Relaxed structures: Mo2N

In Mo2N, every Mo atom was replaced by Cr, Nb or Ru. Each began in the structure of Mo2N, and the atoms and the lattice relaxed within its symmetry.

Mo2N (I41/amd), unstable to distortion according to a learned potential, relaxed in r2SCAN+rVV10 (our DFT code):
{"group": "I4_1/amd", "origin": 2, "cell": {"a": 4.249, "c": 7.897}, "sites": [["Mo", "8e", 0, 0.25, 0.1109], ["N", "4b", 0, 0.25, 0.375]]}

Cr2N (I41/amd), unstable to distortion according to a learned potential, relaxed in r2SCAN (our DFT code):
{"group": "I4_1/amd", "origin": 2, "cell": {"a": 3.903, "c": 7.343}, "sites": [["Cr", "8e", 0, 0.25, 0.113], ["N", "4b", 0, 0.25, 0.375]]}

Cr2N (I41/amd), unstable to distortion according to a learned potential, relaxed in PBEsol (GPAW):
{"group": "I4_1/amd", "origin": 2, "cell": {"a": 3.88, "c": 7.412}, "sites": [["Cr", "8e", 0, 0.25, 0.118], ["N", "4b", 0, 0.25, 0.375]]}

Cr2N (I41/amd), unstable to distortion according to a learned potential, relaxed in LDA (our DFT code):
{"group": "I4_1/amd", "origin": 2, "cell": {"a": 3.843, "c": 7.344}, "sites": [["Cr", "8e", 0, 0.25, 0.1184], ["N", "4b", 0, 0.25, 0.375]]}

Cr2N (I41/amd), unstable to distortion according to a learned potential, relaxed in r2SCAN+rVV10 (our DFT code):
{"group": "I4_1/amd", "origin": 2, "cell": {"a": 3.897, "c": 7.317}, "sites": [["Cr", "8e", 0, 0.25, 0.1122], ["N", "4b", 0, 0.25, 0.375]]}

Nb2N (I41/amd), relaxed in r2SCAN (our DFT code):
{"group": "I4_1/amd", "origin": 2, "cell": {"a": 4.415, "c": 8.198}, "sites": [["N", "4b", 0, 0.25, 0.375], ["Nb", "8e", 0, 0.25, 0.1119]]}

Nb2N (I41/amd), relaxed in PBEsol (GPAW):
{"group": "I4_1/amd", "origin": 2, "cell": {"a": 4.367, "c": 8.182}, "sites": [["N", "4b", 0, 0.25, 0.375], ["Nb", "8e", 0, 0.25, 0.1152]]}

Nb2N (I41/amd), relaxed in LDA (our DFT code):
{"group": "I4_1/amd", "origin": 2, "cell": {"a": 4.351, "c": 8.132}, "sites": [["N", "4b", 0, 0.25, 0.375], ["Nb", "8e", 0, 0.25, 0.1143]]}

Nb2N (I41/amd), relaxed in r2SCAN+rVV10 (our DFT code):
{"group": "I4_1/amd", "origin": 2, "cell": {"a": 4.406, "c": 8.178}, "sites": [["N", "4b", 0, 0.25, 0.375], ["Nb", "8e", 0, 0.25, 0.1116]]}

Ru2N (I41/amd), unstable to distortion according to a learned potential, relaxed in r2SCAN (our DFT code):
{"group": "I4_1/amd", "origin": 2, "cell": {"a": 4.047, "c": 8.249}, "sites": [["N", "4b", 0, 0.25, 0.375], ["Ru", "8e", 0, 0.25, 0.1069]]}

Ru2N (I41/amd), unstable to distortion according to a learned potential, relaxed in LDA (our DFT code):
{"group": "I4_1/amd", "origin": 2, "cell": {"a": 4.001, "c": 8.136}, "sites": [["N", "4b", 0, 0.25, 0.375], ["Ru", "8e", 0, 0.25, 0.1083]]}

Ru2N (I41/amd), unstable to distortion according to a learned potential, relaxed in r2SCAN+rVV10 (our DFT code):
{"group": "I4_1/amd", "origin": 2, "cell": {"a": 4.042, "c": 8.204}, "sites": [["N", "4b", 0, 0.25, 0.375], ["Ru", "8e", 0, 0.25, 0.1065]]}

Nb2N (I41/amd), held on the lattice of Mo2N, relaxed in r2SCAN (our DFT code):
{"group": "I4_1/amd", "origin": 2, "cell": {"a": 4.257, "c": 7.916}, "sites": [["N", "4b", 0, 0.25, 0.375], ["Nb", "8e", 0, 0.25, 0.1074]]}

Nb2N (I41/amd), held on the lattice of Mo2N, relaxed in PBEsol (GPAW):
{"group": "I4_1/amd", "origin": 2, "cell": {"a": 4.211, "c": 7.949}, "sites": [["N", "4b", 0, 0.25, 0.375], ["Nb", "8e", 0, 0.25, 0.1102]]}

Nb2N (I41/amd), held on the lattice of Mo2N, relaxed in LDA (our DFT code):
{"group": "I4_1/amd", "origin": 2, "cell": {"a": 4.192, "c": 7.902}, "sites": [["N", "4b", 0, 0.25, 0.375], ["Nb", "8e", 0, 0.25, 0.1092]]}

Nb2N (I41/amd), held on the lattice of Mo2N, relaxed in r2SCAN+rVV10 (our DFT code):
{"group": "I4_1/amd", "origin": 2, "cell": {"a": 4.249, "c": 7.897}, "sites": [["N", "4b", 0, 0.25, 0.375], ["Nb", "8e", 0, 0.25, 0.1071]]}
